Relaxed structures: SrS2

In SrS2, every S atom was replaced by Se or Te. Each began in the structure of SrS2, and the atoms and the lattice relaxed within its symmetry.

SrS2 (I4/mcm), relaxed in PBEsol (VASP):
{"group": "I4/mcm", "cell": {"a": 6.035, "c": 7.614}, "sites": [["S", "8h", 0.1235, 0.3765, 0.5], ["Sr", "4a", 0, 0, 0.25]]}

SrS2 (I4/mcm), relaxed in WC (SIESTA):
{"group": "I4/mcm", "cell": {"a": 6.043, "c": 7.663}, "sites": [["S", "8h", 0.1255, 0.3745, 0.5], ["Sr", "4a", 0, 0, 0.25]]}

SrSe2 (I4/mcm), relaxed in PBEsol (VASP):
{"group": "I4/mcm", "cell": {"a": 6.351, "c": 7.958}, "sites": [["Se", "8h", 0.1345, 0.3655, 0.5], ["Sr", "4a", 0, 0, 0.25]]}

SrSe2 (I4/mcm), relaxed in r2SCAN (VASP):
{"group": "I4/mcm", "cell": {"a": 6.461, "c": 8.019}, "sites": [["Se", "8h", 0.1315, 0.3685, 0.5], ["Sr", "4a", 0, 0, 0.25]]}

SrSe2 (I4/mcm), relaxed in WC (SIESTA):
{"group": "I4/mcm", "cell": {"a": 6.378, "c": 7.991}, "sites": [["Se", "8h", 0.137, 0.363, 0.5], ["Sr", "4a", 0, 0, 0.25]]}

SrTe2 (I4/mcm), relaxed in PBEsol (VASP):
{"group": "I4/mcm", "cell": {"a": 6.923, "c": 8.378}, "sites": [["Sr", "4a", 0, 0, 0.25], ["Te", "8h", 0.1432, 0.3568, 0.5]]}

SrTe2 (I4/mcm), relaxed in WC (SIESTA):
{"group": "I4/mcm", "cell": {"a": 6.947, "c": 8.396}, "sites": [["Sr", "4a", 0, 0, 0.25], ["Te", "8h", 0.145, 0.355, 0.5]]}

SrSe2 (I4/mcm), held on the lattice of SrS2, relaxed in PBEsol (VASP):
{"group": "I4/mcm", "cell": {"a": 6.035, "c": 7.613}, "sites": [["Se", "8h", 0.1389, 0.3611, 0.5], ["Sr", "4a", 0, 0, 0.25]]}

SrSe2 (I4/mcm), held on the lattice of SrS2, relaxed in r2SCAN (VASP):
{"group": "I4/mcm", "cell": {"a": 6.129, "c": 7.684}, "sites": [["Se", "8h", 0.1359, 0.3641, 0.5], ["Sr", "4a", 0, 0, 0.25]]}

SrSe2 (I4/mcm), held on the lattice of SrS2, relaxed in WC (SIESTA):
{"group": "I4/mcm", "cell": {"a": 6.043, "c": 7.663}, "sites": [["Se", "8h", 0.1416, 0.3584, 0.5], ["Sr", "4a", 0, 0, 0.25]]}
